Crystal record: Cr2FeIr9 (P-3m1)

This crystal was derived from FeIr3 (Pm-3m) by replacing 66.7% of the Fe by Cr in an ordered pattern.

We optimised the atoms and lattice with plane-wave r2SCAN in our DFT code, keeping the symmetry. We then ran PBEsol+SOC (VASP) on the result. For comparison we relaxed it with PBEsol (our DFT code).

Computing times, on virtual CPUs of a shared AMD EPYC server
Method | k-points | One run
r2SCAN (our DFT code) | 7×7×5 | 2.5 min on 1 CPU
PBEsol (our DFT code) | 7×7×5 | 93 s on 1 CPU
PBEsol+SOC (VASP) | 7×7×5 | not given
PBEsol+DMFT (w2dynamics) | 8×8×6 | not given
One run is the wall time to compute the 12-atom cell from scratch, at fixed geometry with those k-points, plus any analysis of its bands, orbitals and charges, which differs between methods. DMFT's k-points and times are for primitive cells, which can have fewer atoms, and one run covers its bands and all the iterations of its loop.

r2SCAN tends to overstate a metal's moments. Bulk Cr2FeIr9 was computed with parallel spins. At its relaxed geometry under PBEsol, the lower of two antiparallel starts ends about 15 meV per magnetic atom higher, and no other order was tried. That test may not hold for r2SCAN, which finds much larger moments.

Property | r2SCAN | PBEsol | PBEsol+SOC
Formation energy (eV/atom) | −0.180 | −0.150 | n/a
Spin moment per atom (μB) | 0.51 | 0.38 | 0.41
Volume per atom (Å³) | 13.79 | 13.44 | n/a
Bulk modulus (GPa) | n/a | 336 | n/a

It has no band gap in r2SCAN. Dynamical mean-field theory (PBEsol+DMFT in w2dynamics; U = 4.5 eV and J = 0.7 eV on Cr d; U = 6.6 eV and J = 0.82 eV on Fe d) describes the paramagnet at 600 K. Such results depend on U and J. The paramagnet is a metal whose quasiparticles are damped, so its mass enhancement is rough. It has a mass enhancement of 1.9 and unscreened d moments of up to 1.6 μB.

At 0 K, r2SCAN finds no imaginary vibration at the zone centre. Its r2SCAN energy of mixing from FeIr3 and CrIr3 in the Pm-3m structure is +4 meV/atom.

The crystal is trigonal (P-3m1). Its primitive cell in fractional coordinates:
a, b, c = 5.385, 5.385, 6.588 Å; α, β, γ = 90°, 90°, 60°
Cr 0 0 0.0031
Cr 0.3333 0.3333 0.3302
Fe 0.6667 0.6667 0.6667
Ir 0.0008 0.4996 0.0005
Ir 0.3325 0.8338 0.3328
Ir 0.6667 0.1667 0.6667
Ir 0.4996 0.0008 0.0005
Ir 0.8338 0.3325 0.3328
Ir 0.1667 0.6667 0.6667
Ir 0.1667 0.1667 0.6667
Ir 0.4996 0.4996 0.0005
Ir 0.8338 0.8338 0.3328